Relaxed structures: MgCdZnO3

A uniaxial stress strained MgCdZnO3 along [1-100]. Positive strain is tensile. Indices refer to the conventional cell of the ordered crystal (P3m1). The atoms and the rest of the lattice relaxed, so that the only stress is the imposed one.

MgCdZnO3 (P3m1), relaxed in r2SCAN-L (VASP):
{"group": "P3m1", "cell": {"a": 3.323, "c": 8.368}, "sites": [["Cd", "1b", "1/3", "2/3", 0.0074], ["Mg", "1a", 0, 0, 0.6542], ["O", "1a", 0, 0, 0.8859], ["O", "1b", "1/3", "2/3", 0.2715], ["O", "1c", "2/3", "1/3", 0.5832], ["Zn", "1c", "2/3", "1/3", 0.3478]]}

MgCdZnO3 (P3m1), -1.5% uniaxial strain along [1-100], relaxed in r2SCAN (VASP):
{"group": "Cm", "cell": {"a": 5.66, "b": 3.345, "c": 8.369, "beta": 90.91}, "sites": [["Cd", "2a", 0.0029, 0, 0.9919], ["Mg", "2a", 0.1674, 0.5, 0.3454], ["O", "2a", 0.1676, 0.5, 0.1136], ["O", "2a", 0.3325, 0, 0.4181], ["O", "2a", 0.4974, 0.5, 0.7289], ["Zn", "2a", 0.3321, 0, 0.6521]]}

MgCdZnO3 (P3m1), -1.5% uniaxial strain along [1-100], relaxed in PBEsol (Quantum ESPRESSO):
{"group": "Cm", "cell": {"a": 5.655, "b": 3.343, "c": 8.338, "beta": 91.01}, "sites": [["Cd", "2a", 0.0018, 0, 0.9915], ["Mg", "2a", 0.167, 0.5, 0.3457], ["O", "2a", 0.1669, 0.5, 0.1121], ["O", "2a", 0.3322, 0, 0.4186], ["O", "2a", 0.4987, 0.5, 0.729], ["Zn", "2a", 0.3334, 0, 0.6531]]}

MgCdZnO3 (P3m1), -1.5% uniaxial strain along [1-100], relaxed in r2SCAN-L (VASP):
{"group": "Cm", "cell": {"a": 5.668, "b": 3.35, "c": 8.39, "beta": 90.88}, "sites": [["Cd", "2a", 0.0021, 0, 0.9921], ["Mg", "2a", 0.1681, 0.5, 0.3456], ["O", "2a", 0.1669, 0.5, 0.1145], ["O", "2a", 0.3331, 0, 0.4172], ["O", "2a", 0.4976, 0.5, 0.7289], ["Zn", "2a", 0.3323, 0, 0.6518]]}

MgCdZnO3 (P3m1), -0.75% uniaxial strain along [1-100], relaxed in r2SCAN (VASP):
{"group": "Cm", "cell": {"a": 5.703, "b": 3.331, "c": 8.359, "beta": 90.41}, "sites": [["Cd", "2a", 0.0015, 0, 0.9921], ["Mg", "2a", 0.1671, 0.5, 0.3455], ["O", "2a", 0.1672, 0.5, 0.1134], ["O", "2a", 0.333, 0, 0.4179], ["O", "2a", 0.4986, 0.5, 0.7287], ["Zn", "2a", 0.3326, 0, 0.6523]]}

MgCdZnO3 (P3m1), -0.75% uniaxial strain along [1-100], relaxed in PBEsol (Quantum ESPRESSO):
{"group": "Cm", "cell": {"a": 5.698, "b": 3.328, "c": 8.328, "beta": 90.45}, "sites": [["Cd", "2a", 0.001, 0, 0.9917], ["Mg", "2a", 0.1669, 0.5, 0.3459], ["O", "2a", 0.1667, 0.5, 0.1119], ["O", "2a", 0.3328, 0, 0.4185], ["O", "2a", 0.4992, 0.5, 0.7288], ["Zn", "2a", 0.3333, 0, 0.6533]]}

MgCdZnO3 (P3m1), -0.75% uniaxial strain along [1-100], relaxed in r2SCAN-L (VASP):
{"group": "Cm", "cell": {"a": 5.712, "b": 3.336, "c": 8.378, "beta": 90.4}, "sites": [["Cd", "2a", 0.0019, 0, 0.9924], ["Mg", "2a", 0.1672, 0.5, 0.3457], ["O", "2a", 0.1674, 0.5, 0.1143], ["O", "2a", 0.333, 0, 0.417], ["O", "2a", 0.4983, 0.5, 0.7287], ["Zn", "2a", 0.3323, 0, 0.652]]}

MgCdZnO3 (P3m1), +0.75% uniaxial strain along [1-100], relaxed in r2SCAN (VASP):
{"group": "Cm", "cell": {"a": 5.789, "b": 3.304, "c": 8.336, "beta": 90.4}, "sites": [["Cd", "2a", 0.001, 0, 0.9927], ["Mg", "2a", 0.3336, 0, 0.3458], ["O", "2a", 0.1662, 0.5, 0.4176], ["O", "2a", 0.3333, 0, 0.1129], ["O", "2a", 0.4993, 0.5, 0.7283], ["Zn", "2a", 0.1667, 0.5, 0.6528]]}

MgCdZnO3 (P3m1), +0.75% uniaxial strain along [1-100], relaxed in PBEsol (Quantum ESPRESSO):
{"group": "Cm", "cell": {"a": 5.784, "b": 3.302, "c": 8.305, "beta": 90.41}, "sites": [["Cd", "2a", 0.001, 0, 0.9923], ["Mg", "2a", 0.3336, 0, 0.3462], ["O", "2a", 0.1662, 0.5, 0.4181], ["O", "2a", 0.3333, 0, 0.1114], ["O", "2a", 0.4992, 0.5, 0.7284], ["Zn", "2a", 0.1666, 0.5, 0.6537]]}

MgCdZnO3 (P3m1), +0.75% uniaxial strain along [1-100], relaxed in r2SCAN-L (VASP):
{"group": "Cm", "cell": {"a": 5.798, "b": 3.31, "c": 8.357, "beta": 90.38}, "sites": [["Cd", "2a", 0.0013, 0, 0.993], ["Mg", "2a", 0.3337, 0, 0.346], ["O", "2a", 0.1662, 0.5, 0.4167], ["O", "2a", 0.3336, 0, 0.1138], ["O", "2a", 0.4989, 0.5, 0.7283], ["Zn", "2a", 0.1664, 0.5, 0.6523]]}

MgCdZnO3 (P3m1), +1.5% uniaxial strain along [1-100], relaxed in r2SCAN (VASP):
{"group": "Cm", "cell": {"a": 5.832, "b": 3.292, "c": 8.323, "beta": 90.79}, "sites": [["Cd", "2a", 0.0016, 0, 0.993], ["Mg", "2a", 0.3339, 0, 0.3459], ["O", "2a", 0.1658, 0.5, 0.4173], ["O", "2a", 0.3331, 0, 0.1127], ["O", "2a", 0.4987, 0.5, 0.728], ["Zn", "2a", 0.1669, 0.5, 0.653]]}

MgCdZnO3 (P3m1), +1.5% uniaxial strain along [1-100], relaxed in PBEsol (Quantum ESPRESSO):
{"group": "Cm", "cell": {"a": 5.827, "b": 3.29, "c": 8.292, "beta": 90.79}, "sites": [["Cd", "2a", 0.0019, 0, 0.9926], ["Mg", "2a", 0.334, 0, 0.3464], ["O", "2a", 0.1658, 0.5, 0.4179], ["O", "2a", 0.3333, 0, 0.1111], ["O", "2a", 0.4984, 0.5, 0.7281], ["Zn", "2a", 0.1666, 0.5, 0.6539]]}

MgCdZnO3 (P3m1), +1.5% uniaxial strain along [1-100], relaxed in r2SCAN-L (VASP):
{"group": "Cm", "cell": {"a": 5.841, "b": 3.298, "c": 8.345, "beta": 90.8}, "sites": [["Cd", "2a", 0.0011, 0, 0.9933], ["Mg", "2a", 0.3337, 0, 0.3461], ["O", "2a", 0.1657, 0.5, 0.4164], ["O", "2a", 0.3327, 0, 0.1136], ["O", "2a", 0.4993, 0.5, 0.7281], ["Zn", "2a", 0.1675, 0.5, 0.6525]]}

MgCdZnO3 (P3m1), +1.5% uniaxial strain along [1-100], other dimensions held, relaxed in r2SCAN (VASP):
{"group": "Cm", "cell": {"a": 5.832, "b": 3.317, "c": 8.348, "beta": 90.0}, "sites": [["Cd", "2a", 0.0032, 0, 0.9933], ["Mg", "2a", 0.3341, 0, 0.3458], ["O", "2a", 0.1658, 0.5, 0.4174], ["O", "2a", 0.3336, 0, 0.1124], ["O", "2a", 0.4974, 0.5, 0.7282], ["Zn", "2a", 0.166, 0.5, 0.6529]]}

MgCdZnO3 (P3m1), +1.5% uniaxial strain along [1-100], other dimensions held, relaxed in PBEsol (Quantum ESPRESSO):
{"group": "Cm", "cell": {"a": 5.827, "b": 3.315, "c": 8.317, "beta": 90.0}, "sites": [["Cd", "2a", 0.0035, 0, 0.9928], ["Mg", "2a", 0.3344, 0, 0.3462], ["O", "2a", 0.166, 0.5, 0.418], ["O", "2a", 0.3338, 0, 0.1107], ["O", "2a", 0.4969, 0.5, 0.7283], ["Zn", "2a", 0.1654, 0.5, 0.654]]}

MgCdZnO3 (P3m1), +1.5% uniaxial strain along [1-100], other dimensions held, relaxed in r2SCAN-L (VASP):
{"group": "Cm", "cell": {"a": 5.841, "b": 3.323, "c": 8.368, "beta": 90.0}, "sites": [["Cd", "2a", 0.0038, 0, 0.9936], ["Mg", "2a", 0.3341, 0, 0.346], ["O", "2a", 0.1658, 0.5, 0.4164], ["O", "2a", 0.3342, 0, 0.1133], ["O", "2a", 0.4968, 0.5, 0.7281], ["Zn", "2a", 0.1654, 0.5, 0.6525]]}
